Relaxed structures: GaSe

In a sheet of GaSe, every Se atom was replaced by S or Te. Each began in the structure of GaSe, and the atoms and the in-plane lattice relaxed within its symmetry.

A sheet of GaS, held on the lattice of GaSe, relaxed in PBEsol (GPAW):
4
Lattice="3.7535 0 0 -1.8767 3.2506 0 0 0 17.8169" pbc="T T F"
S 0 2.167 6.667
Ga 0 0 7.683
Ga 0 0 10.133
S 0 2.167 11.15
